Relaxed structures: SrPdIn

Films of SrPdIn with (10-10) faces were cut to different thicknesses. Each has the bulk's composition, and bare surfaces. Indices refer to the conventional cell of the ordered crystal (P-62m). The in-plane lattice was held at the bulk's, and all atoms relaxed.

SrPdIn (P-62m), relaxed in r2SCAN+D3(BJ)-ATM:
{"group": "P-62m", "cell": {"a": 7.592, "c": 4.416}, "sites": [["In", "3g", 0, 0.2423, 0.5], ["Pd", "1a", 0, 0, 0], ["Pd", "2d", "1/3", "2/3", 0.5], ["Sr", "3f", 0, 0.5864, 0]]}

The (10-10) surface of SrPdIn (P-62m), 6.5 Å film, relaxed in r2SCAN:
9
Lattice="7.6264 0 0 0 4.4407 0 0 0 18.3886" pbc="T T F"
Sr 2.187 0 6.509
Pd 0.039 2.22 7.269
In 4.782 2.22 7.579
Pd 3.754 0 9.194
Sr 6.927 0 9.194
In 1.996 2.22 9.194
In 4.782 2.22 10.809
Pd 0.039 2.22 11.12
Sr 2.187 0 11.879

The (10-10) surface of SrPdIn (P-62m), 6.5 Å film, relaxed in PBEsol:
9
Lattice="7.5325 0 0 0 4.4007 0 0 0 18.3886" pbc="T T F"
Sr 2.135 0 6.541
Pd 0.031 2.2 7.285
In 4.739 2.2 7.574
Pd 3.725 0 9.194
Sr 6.849 0 9.194
In 1.98 2.2 9.194
In 4.739 2.2 10.814
Pd 0.031 2.2 11.104
Sr 2.135 0 11.848

The (10-10) surface of SrPdIn (P-62m), 6.5 Å film, relaxed in r2SCAN+D3(BJ)-ATM:
9
Lattice="7.5918 0 0 0 4.4163 0 0 0 18.3886" pbc="T T F"
Sr 2.176 0 6.505
Pd 0.035 2.208 7.265
In 4.761 2.208 7.577
Pd 3.74 0 9.194
Sr 6.9 0 9.194
In 1.987 2.208 9.194
In 4.761 2.208 10.812
Pd 0.035 2.208 11.123
Sr 2.176 0 11.883

The (10-10) surface of SrPdIn (P-62m), 13.0 Å film, relaxed in r2SCAN:
18
Lattice="7.6264 0 0 0 4.4407 0 0 0 24.9128" pbc="T T F"
Sr 2.172 0 6.47
Pd 0.028 2.22 7.199
In 4.801 2.22 7.56
Sr 6.952 0 9.124
In 1.976 2.22 9.139
Pd 3.771 0 9.156
In 4.763 2.22 10.748
Pd 7.619 2.22 11.37
Sr 2.237 0 11.859
Sr 6.05 0 13.053
Pd 3.806 2.22 13.543
In 0.95 2.22 14.165
Sr 3.139 0 15.789
Pd 7.584 0 15.757
In 5.789 2.22 15.773
In 0.988 2.22 17.353
Pd 3.841 2.22 17.714
Sr 5.985 0 18.443

The (10-10) surface of SrPdIn (P-62m), 13.0 Å film, relaxed in PBEsol:
18
Lattice="7.5325 0 0 0 4.4007 0 0 0 24.9128" pbc="T T F"
Sr 2.112 0 6.543
Pd 0.022 2.2 7.259
In 4.762 2.2 7.607
Pd 3.734 0 9.173
Sr 6.873 0 9.18
In 1.95 2.2 9.193
In 4.707 2.2 10.788
Pd 7.524 2.2 11.38
Sr 2.213 0 11.863
Sr 5.979 0 13.05
Pd 3.758 2.2 13.533
In 0.941 2.2 14.124
Sr 3.106 0 15.733
Pd 7.5 0 15.74
In 5.716 2.2 15.72
In 0.996 2.2 17.306
Pd 3.788 2.2 17.654
Sr 5.878 0 18.37

The (10-10) surface of SrPdIn (P-62m), 13.0 Å film, relaxed in r2SCAN+D3(BJ)-ATM:
18
Lattice="7.5918 0 0 0 4.4163 0 0 0 24.9128" pbc="T T F"
Sr 2.163 0 6.478
Pd 0.025 2.208 7.207
In 4.779 2.208 7.564
Sr 6.923 0 9.138
Pd 3.756 0 9.169
In 1.966 2.208 9.154
In 4.739 2.208 10.752
Pd 7.587 2.208 11.374
Sr 2.224 0 11.867
Sr 6.02 0 13.046
Pd 3.792 2.208 13.539
In 0.943 2.208 14.161
Pd 7.552 0 15.744
Sr 3.128 0 15.775
In 5.762 2.208 15.758
In 0.983 2.208 17.349
Pd 3.821 2.208 17.705
Sr 5.959 0 18.435

The (10-10) surface of SrPdIn (P-62m), 19.6 Å film, relaxed in r2SCAN:
27
Lattice="7.6264 0 0 0 4.4407 0 0 0 31.4369" pbc="T T F"
Sr 2.173 0 6.423
Pd 0.036 2.22 7.18
In 4.809 2.22 7.504
Pd 3.8 0 9.107
Sr 6.954 0 9.087
In 1.996 2.22 9.09
In 4.745 2.22 10.707
Pd 0.009 2.22 11.289
Sr 2.237 0 11.82
Sr 6.046 0 12.994
Pd 3.79 2.22 13.481
In 0.922 2.22 14.104
Sr 3.135 0 15.718
Pd 7.593 0 15.718
In 5.754 2.22 15.718
In 0.922 2.22 17.333
Pd 3.79 2.22 17.956
Sr 6.046 0 18.442
Sr 2.237 0 19.617
Pd 0.009 2.22 20.148
In 4.745 2.22 20.73
Pd 3.8 0 22.33
Sr 6.954 0 22.35
In 1.996 2.22 22.347
In 4.809 2.22 23.933
Pd 0.036 2.22 24.257
Sr 2.173 0 25.014

The (10-10) surface of SrPdIn (P-62m), 19.6 Å film, relaxed in PBEsol:
27
Lattice="7.5325 0 0 0 4.4007 0 0 0 31.4369" pbc="T T F"
Sr 2.112 0 6.539
Pd 0.028 2.2 7.283
In 4.767 2.2 7.594
Pd 3.753 0 9.164
Sr 6.873 0 9.187
In 1.965 2.2 9.191
In 4.691 2.2 10.782
Pd 0.004 2.2 11.349
Sr 2.214 0 11.872
Sr 5.974 0 13.03
Pd 3.751 2.2 13.514
In 0.921 2.2 14.114
Sr 3.102 0 15.718
Pd 7.508 0 15.718
In 5.675 2.2 15.718
In 0.921 2.2 17.322
Pd 3.751 2.2 17.923
Sr 5.974 0 18.407
Sr 2.214 0 19.565
Pd 0.004 2.2 20.088
In 4.691 2.2 20.655
In 1.965 2.2 22.246
Pd 3.753 0 22.273
Sr 6.873 0 22.25
In 4.767 2.2 23.843
Pd 0.028 2.2 24.154
Sr 2.112 0 24.898

The (10-10) surface of SrPdIn (P-62m), 19.6 Å film, relaxed in r2SCAN+D3(BJ)-ATM:
27
Lattice="7.5918 0 0 0 4.4163 0 0 0 31.4369" pbc="T T F"
Sr 2.163 0 6.448
Pd 0.033 2.208 7.207
In 4.786 2.208 7.526
Pd 3.787 0 9.138
Sr 6.927 0 9.118
In 1.987 2.208 9.119
In 4.724 2.208 10.729
Pd 0.011 2.208 11.309
Sr 2.225 0 11.841
Sr 6.016 0 13.004
Pd 3.772 2.208 13.493
In 0.917 2.208 14.112
Sr 3.123 0 15.718
Pd 7.558 0 15.718
In 5.725 2.208 15.718
In 0.917 2.208 17.325
Pd 3.772 2.208 17.944
Sr 6.016 0 18.433
Sr 2.225 0 19.596
Pd 0.011 2.208 20.128
In 4.724 2.208 20.708
Pd 3.787 0 22.299
Sr 6.927 0 22.319
In 1.987 2.208 22.317
In 4.786 2.208 23.911
Pd 0.033 2.208 24.23
Sr 2.163 0 24.989
